Relaxed structures: SnPtS2Se2

In SnPtS2Se2, every Sn atom was replaced by Ti, Zr or Hf. Each began in the structure of SnPtS2Se2, and the atoms and the lattice relaxed within its symmetry.

SnPtS2Se2 (C2/m), relaxed in vdW-DF-C09 (SIESTA):
{"group": "C2/m", "cell": {"a": 12.325, "b": 3.749, "c": 6.437, "beta": 119.71}, "sites": [["Pt", "2d", 0, 0.5, 0.5], ["S", "4i", 0.1257, 0.5, 0.9268], ["Se", "4i", 0.1372, 0, 0.4851], ["Sn", "2a", 0, 0, 0]]}

TiPtS2Se2 (C2/m), unstable to distortion according to a learned potential, relaxed in vdW-DF-C09 (SIESTA):
{"group": "C2/m", "cell": {"a": 12.602, "b": 3.541, "c": 5.937, "beta": 115.48}, "sites": [["Pt", "2d", 0, 0.5, 0.5], ["S", "4i", 0.1214, 0.5, 0.9459], ["Se", "4i", 0.1382, 0, 0.4683], ["Ti", "2a", 0, 0, 0]]}

ZrPtS2Se2 (C2/m), unstable to distortion according to a learned potential, relaxed in vdW-DF-C09 (SIESTA):
{"group": "C2/m", "cell": {"a": 12.593, "b": 3.675, "c": 5.966, "beta": 113.32}, "sites": [["Pt", "2d", 0, 0.5, 0.5], ["S", "4i", 0.1261, 0.5, 0.9343], ["Se", "4i", 0.1387, 0, 0.4782], ["Zr", "2a", 0, 0, 0]]}

HfPtS2Se2 (C2/m), unstable to distortion according to a learned potential, relaxed in PBE+D3(BJ) (GPAW) (doubtful):
{"group": "C2/m", "cell": {"a": 12.405, "b": 3.664, "c": 6.016, "beta": 112.4}, "sites": [["Hf", "2a", 0, 0, 0], ["Pt", "2d", 0, 0.5, 0.5], ["S", "4i", 0.1241, 0.5, 0.9246], ["Se", "4i", 0.1364, 0, 0.4676]]}

HfPtS2Se2 (C2/m), unstable to distortion according to a learned potential, relaxed in vdW-DF-C09 (SIESTA):
{"group": "C2/m", "cell": {"a": 12.619, "b": 3.653, "c": 6.008, "beta": 113.76}, "sites": [["Hf", "2a", 0, 0, 0], ["Pt", "2d", 0, 0.5, 0.5], ["S", "4i", 0.1241, 0.5, 0.9333], ["Se", "4i", 0.1375, 0, 0.4741]]}

TiPtS2Se2 (C2/m), held on the lattice of SnPtS2Se2, relaxed in PBE+D3(BJ) (GPAW):
{"group": "C2/m", "cell": {"a": 12.21, "b": 3.732, "c": 6.415, "beta": 119.69}, "sites": [["Pt", "2d", 0, 0.5, 0.5], ["S", "4i", 0.1152, 0.5, 0.9355], ["Se", "4i", 0.134, 0, 0.4673], ["Ti", "2a", 0, 0, 0]]}

TiPtS2Se2 (C2/m), held on the lattice of SnPtS2Se2, relaxed in vdW-DF-C09 (SIESTA):
{"group": "C2/m", "cell": {"a": 12.326, "b": 3.748, "c": 6.437, "beta": 119.71}, "sites": [["Pt", "2d", 0, 0.5, 0.5], ["S", "4i", 0.1149, 0.5, 0.9355], ["Se", "4i", 0.1344, 0, 0.4676], ["Ti", "2a", 0, 0, 0]]}
